Relaxed structures: BaGa2H2

A uniaxial stress strained BaGa2H2 along [0001]. Positive strain is tensile. The atoms and the rest of the lattice relaxed, so that the only stress is the imposed one.

BaGa2H2 (P-3m1), relaxed in PBEsol (GPAW):
{"group": "P-3m1", "cell": {"a": 4.506, "c": 4.789}, "sites": [["Ba", "1a", 0, 0, 0], ["Ga", "2d", "1/3", "2/3", 0.4722], ["H", "2d", "1/3", "2/3", 0.1109]]}

BaGa2H2 (P-3m1), relaxed in rev-vdW-DF2 (VASP):
{"group": "P-3m1", "cell": {"a": 4.523, "c": 4.87}, "sites": [["Ba", "1a", 0, 0, 0], ["Ga", "2d", "1/3", "2/3", 0.4706], ["H", "2d", "1/3", "2/3", 0.1217]]}

BaGa2H2 (P-3m1), relaxed in r2SCAN+rVV10 (VASP):
{"group": "P-3m1", "cell": {"a": 4.499, "c": 4.899}, "sites": [["Ba", "1a", 0, 0, 0], ["Ga", "2d", "1/3", "2/3", 0.4688], ["H", "2d", "1/3", "2/3", 0.1272]]}

BaGa2H2 (P-3m1), relaxed in vdW-DF-cx (SIESTA):
{"group": "P-3m1", "cell": {"a": 4.53, "c": 4.815}, "sites": [["Ba", "1a", 0, 0, 0], ["Ga", "2d", "1/3", "2/3", 0.4706], ["H", "2d", "1/3", "2/3", 0.1147]]}

BaGa2H2 (P-3m1), -3% uniaxial strain along [0001], relaxed in r2SCAN (VASP):
{"group": "P-3m1", "cell": {"a": 4.534, "c": 4.808}, "sites": [["Ba", "1a", 0, 0, 0], ["Ga", "2d", "1/3", "2/3", 0.4676], ["H", "2d", "1/3", "2/3", 0.1204]]}

BaGa2H2 (P-3m1), -3% uniaxial strain along [0001], relaxed in PBEsol (GPAW):
{"group": "P-3m1", "cell": {"a": 4.527, "c": 4.645}, "sites": [["Ba", "1a", 0, 0, 0], ["Ga", "2d", "1/3", "2/3", 0.4719], ["H", "2d", "1/3", "2/3", 0.0996]]}

BaGa2H2 (P-3m1), -3% uniaxial strain along [0001], relaxed in vdW-DF-cx (SIESTA):
{"group": "P-3m1", "cell": {"a": 4.549, "c": 4.671}, "sites": [["Ba", "1a", 0, 0, 0], ["Ga", "2d", "1/3", "2/3", 0.4701], ["H", "2d", "1/3", "2/3", 0.1039]]}

BaGa2H2 (P-3m1), -1.5% uniaxial strain along [0001], relaxed in r2SCAN (VASP):
{"group": "P-3m1", "cell": {"a": 4.524, "c": 4.882}, "sites": [["Ba", "1a", 0, 0, 0], ["Ga", "2d", "1/3", "2/3", 0.4678], ["H", "2d", "1/3", "2/3", 0.1255]]}

BaGa2H2 (P-3m1), -1.5% uniaxial strain along [0001], relaxed in PBEsol (GPAW):
{"group": "P-3m1", "cell": {"a": 4.516, "c": 4.717}, "sites": [["Ba", "1a", 0, 0, 0], ["Ga", "2d", "1/3", "2/3", 0.472], ["H", "2d", "1/3", "2/3", 0.1053]]}

BaGa2H2 (P-3m1), -1.5% uniaxial strain along [0001], relaxed in vdW-DF-cx (SIESTA):
{"group": "P-3m1", "cell": {"a": 4.538, "c": 4.743}, "sites": [["Ba", "1a", 0, 0, 0], ["Ga", "2d", "1/3", "2/3", 0.4705], ["H", "2d", "1/3", "2/3", 0.1097]]}

BaGa2H2 (P-3m1), +1.5% uniaxial strain along [0001], relaxed in r2SCAN (VASP):
{"group": "P-3m1", "cell": {"a": 4.504, "c": 5.031}, "sites": [["Ba", "1a", 0, 0, 0], ["Ga", "2d", "1/3", "2/3", 0.4686], ["H", "2d", "1/3", "2/3", 0.1352]]}

BaGa2H2 (P-3m1), +1.5% uniaxial strain along [0001], relaxed in PBEsol (GPAW):
{"group": "P-3m1", "cell": {"a": 4.496, "c": 4.86}, "sites": [["Ba", "1a", 0, 0, 0], ["Ga", "2d", "1/3", "2/3", 0.4723], ["H", "2d", "1/3", "2/3", 0.1162]]}

BaGa2H2 (P-3m1), +1.5% uniaxial strain along [0001], relaxed in vdW-DF-cx (SIESTA):
{"group": "P-3m1", "cell": {"a": 4.519, "c": 4.888}, "sites": [["Ba", "1a", 0, 0, 0], ["Ga", "2d", "1/3", "2/3", 0.4707], ["H", "2d", "1/3", "2/3", 0.1196]]}

BaGa2H2 (P-3m1), +3% uniaxial strain along [0001], relaxed in r2SCAN (VASP) (doubtful):
{"group": "P-3m1", "cell": {"a": 4.495, "c": 5.105}, "sites": [["Ba", "1a", 0, 0, 0], ["Ga", "2d", "1/3", "2/3", 0.4687], ["H", "2d", "1/3", "2/3", 0.1395]]}

BaGa2H2 (P-3m1), +3% uniaxial strain along [0001], relaxed in PBEsol (GPAW):
{"group": "P-3m1", "cell": {"a": 4.486, "c": 4.932}, "sites": [["Ba", "1a", 0, 0, 0], ["Ga", "2d", "1/3", "2/3", 0.4725], ["H", "2d", "1/3", "2/3", 0.1212]]}

BaGa2H2 (P-3m1), +3% uniaxial strain along [0001], relaxed in rev-vdW-DF2 (VASP):
{"group": "P-3m1", "cell": {"a": 4.503, "c": 5.016}, "sites": [["Ba", "1a", 0, 0, 0], ["Ga", "2d", "1/3", "2/3", 0.4709], ["H", "2d", "1/3", "2/3", 0.1311]]}

BaGa2H2 (P-3m1), +3% uniaxial strain along [0001], relaxed in r2SCAN+rVV10 (VASP):
{"group": "P-3m1", "cell": {"a": 4.48, "c": 5.047}, "sites": [["Ba", "1a", 0, 0, 0], ["Ga", "2d", "1/3", "2/3", 0.4687], ["H", "2d", "1/3", "2/3", 0.136]]}

BaGa2H2 (P-3m1), +3% uniaxial strain along [0001], relaxed in vdW-DF-cx (SIESTA):
{"group": "P-3m1", "cell": {"a": 4.51, "c": 4.96}, "sites": [["Ba", "1a", 0, 0, 0], ["Ga", "2d", "1/3", "2/3", 0.4708], ["H", "2d", "1/3", "2/3", 0.1243]]}

BaGa2H2 (P-3m1), +3% uniaxial strain along [0001], other dimensions held, relaxed in r2SCAN (VASP):
{"group": "P-3m1", "cell": {"a": 4.513, "c": 5.105}, "sites": [["Ba", "1a", 0, 0, 0], ["Ga", "2d", "1/3", "2/3", 0.4685], ["H", "2d", "1/3", "2/3", 0.1391]]}

BaGa2H2 (P-3m1), +3% uniaxial strain along [0001], other dimensions held, relaxed in PBEsol (GPAW):
{"group": "P-3m1", "cell": {"a": 4.506, "c": 4.932}, "sites": [["Ba", "1a", 0, 0, 0], ["Ga", "2d", "1/3", "2/3", 0.4724], ["H", "2d", "1/3", "2/3", 0.1208]]}

BaGa2H2 (P-3m1), +3% uniaxial strain along [0001], other dimensions held, relaxed in vdW-DF-cx (SIESTA):
{"group": "P-3m1", "cell": {"a": 4.53, "c": 4.96}, "sites": [["Ba", "1a", 0, 0, 0], ["Ga", "2d", "1/3", "2/3", 0.4707], ["H", "2d", "1/3", "2/3", 0.1239]]}
